Relaxed structures: RbLi2Sb

In RbLi2Sb, every Sb atom was replaced by As or Bi. Each began in the structure of RbLi2Sb, and the atoms and the lattice relaxed within its symmetry.

RbLi2Sb (R3m), relaxed in r2SCAN (VASP):
{"group": "R3m", "cell": {"a": 4.82, "c": 19.407}, "sites": [["Li", "3a", 0, 0, 0.1689], ["Li", "3a", 0, 0, 0.4819], ["Rb", "3a", 0, 0, 0.0001], ["Sb", "3a", 0, 0, 0.8092]]}

RbLi2Sb (R3m), relaxed in WC (SIESTA):
{"group": "R3m", "cell": {"a": 4.833, "c": 19.084}, "sites": [["Li", "3a", 0, 0, 0.1705], ["Li", "3a", 0, 0, 0.4815], ["Rb", "3a", 0, 0, 0.9994], ["Sb", "3a", 0, 0, 0.8087]]}

RbLi2As (R3m), relaxed in r2SCAN (VASP):
{"group": "R3m", "cell": {"a": 4.483, "c": 18.679}, "sites": [["As", "3a", 0, 0, 0.1888], ["Li", "3a", 0, 0, 0.519], ["Li", "3a", 0, 0, 0.8319], ["Rb", "3a", 0, 0, 0.0003]]}

RbLi2As (R3m), relaxed in WC (SIESTA):
{"group": "R3m", "cell": {"a": 4.522, "c": 18.375}, "sites": [["As", "3a", 0, 0, 0.8108], ["Li", "3a", 0, 0, 0.1706], ["Li", "3a", 0, 0, 0.4799], ["Rb", "3a", 0, 0, 0.9988]]}

RbLi2Bi (R3m), relaxed in r2SCAN (VASP):
{"group": "R3m", "cell": {"a": 4.913, "c": 19.609}, "sites": [["Bi", "3a", 0, 0, 0.8084], ["Li", "3a", 0, 0, 0.1697], ["Li", "3a", 0, 0, 0.4821], ["Rb", "3a", 0, 0, 0]]}

RbLi2Bi (R3m), relaxed in WC (SIESTA):
{"group": "R3m", "cell": {"a": 4.937, "c": 19.291}, "sites": [["Bi", "3a", 0, 0, 0.1931], ["Li", "3a", 0, 0, 0.5179], ["Li", "3a", 0, 0, 0.8278], ["Rb", "3a", 0, 0, 0.0011]]}

RbLi2Bi (R3m), held on the lattice of RbLi2Sb, relaxed in PBEsol (VASP):
{"group": "R3m", "cell": {"a": 4.787, "c": 19.108}, "sites": [["Bi", "3a", 0, 0, 0.807], ["Li", "3a", 0, 0, 0.1722], ["Li", "3a", 0, 0, 0.4813], ["Rb", "3a", 0, 0, 0.9995]]}

RbLi2Bi (R3m), held on the lattice of RbLi2Sb, relaxed in r2SCAN (VASP):
{"group": "R3m", "cell": {"a": 4.821, "c": 19.412}, "sites": [["Bi", "3a", 0, 0, 0.1918], ["Li", "3a", 0, 0, 0.5175], ["Li", "3a", 0, 0, 0.8304], ["Rb", "3a", 0, 0, 0.0002]]}

RbLi2Bi (R3m), held on the lattice of RbLi2Sb, relaxed in WC (SIESTA):
{"group": "R3m", "cell": {"a": 4.834, "c": 19.078}, "sites": [["Bi", "3a", 0, 0, 0.8065], ["Li", "3a", 0, 0, 0.1734], ["Li", "3a", 0, 0, 0.4815], ["Rb", "3a", 0, 0, 0.9987]]}
